Relaxed structures: LuScSi2O7

One point defect at a time was put into LuScSi2O7: O vacancy (site 1 of 4); Si vacancy; O interstitial. The perfect cell has 33 atoms. Its lattice was held, and the atoms relaxed.

A neutral O vacancy (site 1 of 4) in LuScSi2O7 (C2), 33-atom cell, relaxed in PBEsol:
32
Lattice="-5.6346 0 -4.5979 -4.2891 4.3149 4.5959 4.2891 4.3149 -4.5959" pbc="T T T"
Si -0.258 4.148 -7.425
O -1.834 4.159 -6.841
Si -3.399 4.351 -6.455
O 0.538 4.278 -5.932
O -3.781 3.036 -5.546
O -3.614 5.723 -5.54
Lu -2.356 1.716 -4.586
Sc -5.625 2.686 -4.579
Lu -5.648 6.047 -4.56
Sc -2.264 7.028 -4.628
O -4.377 1.33 -3.609
O -0.882 2.999 -3.604
O -1.063 5.684 -3.593
O -5.183 4.344 -3.298
O 1.426 4.361 -3.282
Si -1.239 4.32 -2.697
O -2.808 4.101 -2.292
Si -4.369 4.325 -1.887
O -7.087 4.32 -1.285
O -0.455 4.37 -1.265
O -1.26 1.371 -1.044
O -4.744 3.011 -0.977
O -4.574 5.695 -1.016
O -1.437 7.319 -0.953
Lu -3.298 1.674 -0.056
Sc -3.324 7.038 0.001
O -1.865 2.988 0.964
O -2.05 5.683 1.022
O -6.174 4.293 1.274
Si -2.243 4.296 1.878
O -3.809 4.084 2.277
Si -5.369 4.296 2.702

A neutral O interstitial in LuScSi2O7 (C2), 33-atom cell, relaxed in PBEsol:
34
Lattice="-5.6346 0 -4.5979 -4.2891 4.3149 4.5959 4.2891 4.3149 -4.5959" pbc="T T T"
Si -0.269 4.313 -7.324
O -1.831 4.14 -6.886
Si -3.402 4.34 -6.498
O 0.559 4.343 -5.914
O -3.755 3.042 -5.561
O -3.604 5.717 -5.631
Lu -2.33 1.72 -4.66
Sc -5.599 2.751 -4.577
Sc -2.339 6.995 -4.578
O -1.052 5.589 -3.714
O -4.368 1.371 -3.61
O -0.874 2.943 -3.623
O -4.211 7.319 -3.648
O -5.172 4.368 -3.315
O 1.423 4.371 -3.312
Si -1.23 4.279 -2.737
O -2.801 4.096 -2.309
Si -4.363 4.326 -1.893
O -1.811 6.523 -1.414
O -7.081 4.3 -1.277
O -0.401 4.282 -1.328
O -1.249 1.557 -1.096
O -4.761 3.022 -0.982
O -4.586 5.687 -1.018
O -1.328 7.739 -0.735
Lu -0.03 6.001 -0.055
Lu -3.314 1.732 -0.029
Sc -3.312 7.03 -0.015
O -1.861 3.044 0.949
O -1.994 5.764 1.1
O -6.175 4.359 1.279
Si -2.194 4.345 1.878
O -3.79 4.168 2.227
Si -5.302 4.553 2.61
